Relaxed structures: Zr6Ga2Al

Films of Zr6Ga2Al with (10-10) faces were cut to different thicknesses. Each has the bulk's composition, and bare surfaces. Indices refer to the conventional cell of the ordered crystal (P-62m). The in-plane lattice was held at the bulk's, and all atoms relaxed.

Zr6Ga2Al (P-62m), relaxed in PBEsol:
{"group": "P-62m", "cell": {"a": 7.492, "c": 3.749}, "sites": [["Al", "1b", 0, 0, 0.5], ["Ga", "2c", "1/3", "2/3", 0], ["Zr", "3f", 0, 0.7307, 0], ["Zr", "3g", 0, 0.4013, 0.5]]}

The (10-10) surface of Zr6Ga2Al (P-62m), 6.5 Å film, relaxed in r2SCAN:
9
Lattice="7.5639 0 0 0 3.7985 0 0 0 18.2069" pbc="T T F"
Zr 5.435 1.899 6.787
Ga 7.545 0 7.057
Zr 2.785 0 7.254
Zr 5.671 0 9.103
Zr 0.759 1.899 9.103
Al 3.642 1.899 9.103
Zr 2.785 0 10.953
Ga 7.545 0 11.15
Zr 5.435 1.899 11.42

The (10-10) surface of Zr6Ga2Al (P-62m), 6.5 Å film, relaxed in PBEsol:
9
Lattice="7.4917 0 0 0 3.7488 0 0 0 18.2069" pbc="T T F"
Zr 5.341 1.874 6.815
Ga 7.475 0 7.062
Zr 2.769 0 7.257
Zr 5.628 0 9.103
Zr 0.793 1.874 9.103
Al 3.613 1.874 9.103
Zr 2.769 0 10.95
Ga 7.475 0 11.144
Zr 5.341 1.874 11.392

The (10-10) surface of Zr6Ga2Al (P-62m), 13.0 Å film, relaxed in r2SCAN:
18
Lattice="7.5639 0 0 0 3.7985 0 0 0 24.6948" pbc="T T F"
Zr 5.504 1.899 6.742
Ga 7.545 0 7.057
Zr 2.809 0 7.169
Al 3.695 1.899 8.984
Zr 0.738 1.899 9.076
Zr 5.725 0 9.167
Zr 2.763 0 10.799
Ga 7.555 0 11.275
Zr 5.267 1.899 11.728
Zr 1.485 1.899 12.967
Ga 3.773 0 13.42
Zr 6.545 0 13.896
Zr 1.943 0 15.528
Zr 4.52 1.899 15.618
Al 7.477 1.899 15.711
Zr 6.591 0 17.525
Ga 3.763 0 17.638
Zr 1.722 1.899 17.953

The (10-10) surface of Zr6Ga2Al (P-62m), 13.0 Å film, relaxed in PBEsol:
18
Lattice="7.4917 0 0 0 3.7488 0 0 0 24.6948" pbc="T T F"
Zr 5.37 1.874 6.802
Ga 7.455 0 7.073
Zr 2.765 0 7.251
Al 3.669 1.874 9.044
Zr 0.758 1.874 9.102
Zr 5.687 0 9.184
Zr 2.754 0 10.841
Ga 0.014 0 11.27
Zr 5.241 1.874 11.734
Zr 1.496 1.874 12.961
Ga 3.76 0 13.425
Zr 6.5 0 13.854
Zr 1.941 0 15.511
Zr 4.503 1.874 15.592
Al 7.415 1.874 15.651
Zr 6.511 0 17.444
Ga 3.709 0 17.622
Zr 1.624 1.874 17.893

The (10-10) surface of Zr6Ga2Al (P-62m), 19.5 Å film, relaxed in r2SCAN:
27
Lattice="7.5639 0 0 0 3.7985 0 0 0 31.1826" pbc="T T F"
Zr 5.518 1.899 6.711
Ga 7.559 0 7.029
Zr 2.825 0 7.13
Al 3.71 1.899 8.946
Zr 0.758 1.899 9.041
Zr 5.741 0 9.146
Zr 2.782 0 10.765
Ga 0.016 0 11.242
Zr 5.264 1.899 11.695
Zr 1.501 1.899 12.959
Ga 3.743 0 13.407
Zr 6.519 0 13.833
Zr 1.993 0 15.591
Zr 4.498 1.899 15.591
Al 7.533 1.899 15.591
Zr 6.519 0 17.349
Ga 3.743 0 17.776
Zr 1.501 1.899 18.224
Zr 5.264 1.899 19.488
Ga 0.016 0 19.94
Zr 2.782 0 20.417
Zr 5.741 0 22.037
Zr 0.758 1.899 22.141
Al 3.71 1.899 22.237
Zr 2.825 0 24.052
Ga 7.559 0 24.153
Zr 5.518 1.899 24.471

The (10-10) surface of Zr6Ga2Al (P-62m), 19.5 Å film, relaxed in PBEsol:
27
Lattice="7.4917 0 0 0 3.7488 0 0 0 31.1826" pbc="T T F"
Zr 5.384 1.874 6.804
Ga 7.466 0 7.08
Zr 2.778 0 7.24
Al 3.675 1.874 9.038
Zr 0.765 1.874 9.102
Zr 5.695 0 9.194
Zr 2.76 0 10.835
Ga 0.026 0 11.277
Zr 5.232 1.874 11.733
Zr 1.5 1.874 12.985
Ga 3.724 0 13.433
Zr 6.466 0 13.84
Zr 1.998 0 15.591
Zr 4.468 1.874 15.591
Al 7.475 1.874 15.591
Zr 6.466 0 17.342
Ga 3.724 0 17.749
Zr 1.5 1.874 18.198
Zr 5.232 1.874 19.449
Ga 0.026 0 19.905
Zr 2.76 0 20.348
Zr 5.695 0 21.989
Zr 0.765 1.874 22.081
Al 3.675 1.874 22.145
Zr 2.778 0 23.942
Ga 7.466 0 24.103
Zr 5.384 1.874 24.379
